Y4LaIn3O12 (P-1)

This crystal was built from YGaO3 (Pnma) by replacing 75% of the Ga by Al in an ordered pattern, then replacing Al by In, then replacing Ga by La.

Method
We optimised the atoms and lattice with plane-wave r2SCAN in VASP, keeping the symmetry. We then ran G0W0@r2SCAN (VASP) on the result. For comparison we relaxed it with PBEsol (VASP).

Computing times, on virtual CPUs of a shared Intel Xeon server
Method | k-points | One run
r2SCAN (VASP) | 4×3×4 | 3.4 min on 8 CPUs
PBEsol (VASP) | 4×3×4 | 2.7 min on 6 CPUs
SCAN (VASP) | 4×3×4 | 6.5 min on 6 CPUs
OFR2 (VASP) | 4×3×4 | 4.2 min on 4 CPUs
HSE06 (VASP) | 2×2×3 | 12 min on 16 CPUs
MN12-SX (VASP) | 2×2×3 | 28 min on 16 CPUs
G0W0@r2SCAN (VASP) | 2×2×2 | 36 min on 16 CPUs
evGW0@r2SCAN (VASP) | 2×1×2 | 20 min on 16 CPUs
G0W0+BSE (VASP) | 4×3×4 | 65 min on 16 CPUs
One run is the wall time to compute the 20-atom cell from scratch, at fixed geometry with those k-points, plus any analysis of its bands, orbitals and charges, which differs between methods. The time of a method with +BSE in its name includes its semilocal bands and screening, but not the run whose gap it borrows.

The G0W0@r2SCAN gap is rough, as its basis and k-mesh aren't fully converged.

Structure
Triclinic, P-1 (No. 2), with a = 5.534 Å, b = 5.854 Å, c = 8.505 Å, α = 91.9°, β = 91.2°, γ = 90.4°
O 2i (0.663, 0.584, 0.249), 2i (0.855, 0.083, 0.235), 2i (0.327, 0.203, 0.396), 2i (0.213, 0.687, 0.399), 2i (0.190, 0.691, 0.066), 2i (0.318, 0.191, 0.062)
In 1a (0, 0, 0), 1e (1/2, 1/2, 0), 1h (1/2, 1/2, 1/2)
La 1b (0, 0, 1/2)
Y 2i (0.519, 0.063, 0.770), 2i (0.032, 0.441, 0.230)

Properties
Method | Band gap (eV) | Formation energy (eV/atom) | Volume per atom (Å³) | Harmonic-mean electron mass (m_e)
r2SCAN | 3.39 | −3.044 | 13.77 | 0.443
G0W0@r2SCAN | 4.38 | n/a | n/a | n/a
PBEsol | 2.72 | −2.820 | 13.58 | 0.425

In r2SCAN the gap is indirect; the valence edge is mainly O p. The self-consistent evGW0@r2SCAN in the program VASP gives a band gap of 4.47 eV. Excitons were added by the Bethe-Salpeter equation (G0W0+BSE, in VASP), on PBEsol bands moved rigidly to the gap of G0W0@r2SCAN. The equation's k-mesh and limited bands can put its refractive index 5% off, or 10% near the absorption edge. Too narrow a borrowed gap puts the excitons too low by as much, and an index too high. In G0W0+BSE, the mean refractive index at 589 nm is 2.13.

Stability
At 0 K, the machine-learned potential MACE-MPA-0 finds it unstable, with imaginary vibration at the zone centre (down to 50i cm⁻¹).